Relaxed structures: BaSrHfTiO6

In BaSrHfTiO6, one Ba atom in 4 was replaced by Y or La. All runs used one cell of 40 atoms, in which the atoms and the lattice relaxed.

BaSrHfTiO6 (F-43m), relaxed in r2SCAN:
{"group": "F-43m", "cell": {"a": 8.095}, "sites": [["Ba", "4a", 0, 0, 0], ["Hf", "4c", 0.25, 0.25, 0.25], ["O", "24g", 0.0064, 0.25, 0.75], ["Sr", "4b", 0, 0, 0.5], ["Ti", "4d", 0.25, 0.25, 0.75]]}

BaSrHfTiO6 (F-43m), relaxed in r2SCAN+D3(BJ):
{"group": "F-43m", "cell": {"a": 8.073}, "sites": [["Ba", "4a", 0, 0, 0], ["Hf", "4c", 0.25, 0.25, 0.25], ["O", "24g", 0.0065, 0.25, 0.75], ["Sr", "4b", 0, 0, 0.5], ["Ti", "4d", 0.25, 0.25, 0.75]]}

Y substituting for Ba in BaSrHfTiO6 (F-43m), 1 in 4, relaxed in r2SCAN:
{"group": "Cmm2", "cell": {"a": 11.374, "b": 11.402, "c": 8.08}, "sites": [["Ba", "2a", 0, 0, 0.7124], ["Ba", "4c", 0.25, 0.25, 0.2142], ["Hf", "4d", 0.2453, 0.5, 0.4682], ["Hf", "4e", 0, 0.2468, 0.9663], ["O", "4d", 0.2103, 0.5, 0.718], ["O", "4d", 0.2292, 0, 0.2056], ["O", "4e", 0, 0.2256, 0.2176], ["O", "4e", 0, 0.2865, 0.7086], ["O", "8f", 0.1197, 0.3841, 0.9781], ["O", "8f", 0.1205, 0.3723, 0.4353], ["O", "8f", 0.1251, 0.1296, 0.4883], ["O", "8f", 0.1339, 0.126, 0.9354], ["Sr", "2a", 0, 0, 0.2414], ["Sr", "2b", 0, 0.5, 0.2239], ["Sr", "4c", 0.25, 0.25, 0.7112], ["Ti", "4d", 0.2492, 0.5, 0.9676], ["Ti", "4e", 0, 0.2555, 0.4668], ["Y", "2b", 0, 0.5, 0.7786]]}

Y substituting for Ba in BaSrHfTiO6 (F-43m), 1 in 4, relaxed in PBE:
{"group": "Cmm2", "cell": {"a": 11.449, "b": 11.477, "c": 8.144}, "sites": [["Ba", "2a", 0, 0, 0.7125], ["Ba", "4c", 0.25, 0.25, 0.2147], ["Hf", "4d", 0.2448, 0.5, 0.4691], ["Hf", "4e", 0, 0.2465, 0.9666], ["O", "4d", 0.2079, 0.5, 0.7171], ["O", "4d", 0.2278, 0, 0.2049], ["O", "4e", 0, 0.2235, 0.2167], ["O", "4e", 0, 0.2879, 0.708], ["O", "8f", 0.1197, 0.384, 0.9794], ["O", "8f", 0.1205, 0.372, 0.4323], ["O", "8f", 0.1253, 0.1295, 0.4896], ["O", "8f", 0.1342, 0.1261, 0.933], ["Sr", "2a", 0, 0, 0.2457], ["Sr", "2b", 0, 0.5, 0.2249], ["Sr", "4c", 0.25, 0.25, 0.712], ["Ti", "4d", 0.2496, 0.5, 0.9688], ["Ti", "4e", 0, 0.2561, 0.4674], ["Y", "2b", 0, 0.5, 0.7827]]}

Y substituting for Ba in BaSrHfTiO6 (F-43m), 1 in 4, relaxed in r2SCAN+D3(BJ):
{"group": "Cmm2", "cell": {"a": 11.345, "b": 11.371, "c": 8.051}, "sites": [["Ba", "2a", 0, 0, 0.7125], ["Ba", "4c", 0.25, 0.25, 0.2139], ["Hf", "4d", 0.2454, 0.5, 0.4679], ["Hf", "4e", 0, 0.2469, 0.9661], ["O", "4d", 0.2101, 0.5, 0.7183], ["O", "4d", 0.2286, 0, 0.2059], ["O", "4e", 0, 0.2252, 0.218], ["O", "4e", 0, 0.2872, 0.7088], ["O", "8f", 0.1198, 0.3841, 0.9789], ["O", "8f", 0.1205, 0.3724, 0.4352], ["O", "8f", 0.125, 0.1298, 0.4889], ["O", "8f", 0.1339, 0.126, 0.9351], ["Sr", "2a", 0, 0, 0.2403], ["Sr", "2b", 0, 0.5, 0.2235], ["Sr", "4c", 0.25, 0.25, 0.711], ["Ti", "4d", 0.2491, 0.5, 0.9673], ["Ti", "4e", 0, 0.2553, 0.4666], ["Y", "2b", 0, 0.5, 0.7771]]}

La substituting for Ba in BaSrHfTiO6 (F-43m), 1 in 4, spin-polarized, relaxed in r2SCAN:
{"group": "P-43m", "cell": {"a": 8.081}, "sites": [["Ba", "3d", 0, 0, 0.5], ["Hf", "4e", 0.2499, 0.2499, 0.7501], ["La", "1b", 0.5, 0.5, 0.5], ["O", "12i", 0.0064, 0.2523, 0.2523], ["O", "12i", 0.2571, 0.2571, 0.4948], ["Sr", "1a", 0, 0, 0], ["Sr", "3c", 0, 0.5, 0.5], ["Ti", "4e", 0.2512, 0.2512, 0.2512]]}

La substituting for Ba in BaSrHfTiO6 (F-43m), 1 in 4, spin-polarized, relaxed in PBE:
{"group": "P-43m", "cell": {"a": 8.138}, "sites": [["Ba", "3d", 0, 0, 0.5], ["Hf", "4e", 0.2499, 0.2499, 0.7501], ["La", "1b", 0.5, 0.5, 0.5], ["O", "12i", 0.0064, 0.2524, 0.2524], ["O", "12i", 0.2572, 0.2572, 0.4947], ["Sr", "1a", 0, 0, 0], ["Sr", "3c", 0, 0.5, 0.5], ["Ti", "4e", 0.2515, 0.2515, 0.2515]]}

La substituting for Ba in BaSrHfTiO6 (F-43m), 1 in 4, spin-polarized, relaxed in r2SCAN+D3(BJ):
{"group": "P-43m", "cell": {"a": 8.059}, "sites": [["Ba", "3d", 0, 0, 0.5], ["Hf", "4e", 0.2497, 0.2497, 0.7502], ["La", "1b", 0.5, 0.5, 0.5], ["O", "12i", 0.0065, 0.2523, 0.2523], ["O", "12i", 0.2572, 0.2572, 0.4948], ["Sr", "1a", 0, 0, 0], ["Sr", "3c", 0, 0.5, 0.5], ["Ti", "4e", 0.2513, 0.2513, 0.2513]]}
